Relaxed structures: BiNbTe4

In BiNbTe4, a fraction x of the Te atoms was replaced by Se. Every composition used one cell of 12 atoms with 8 of these sites, and the atoms and the lattice relaxed.

BiNbTe4 (Pmn21), relaxed in PBE+D3(BJ) (GPAW):
{"group": "Pmn2_1", "cell": {"a": 3.794, "b": 7.509, "c": 12.645}, "sites": [["Bi", "2a", 0, 0.9109, 0.9987], ["Nb", "2a", 0, 0.6099, 0.5158], ["Te", "2a", 0, 0.2523, 0.8713], ["Te", "2a", 0, 0.3207, 0.3677], ["Te", "2a", 0, 0.5687, 0.1393], ["Te", "2a", 0, 0.8859, 0.6525]]}
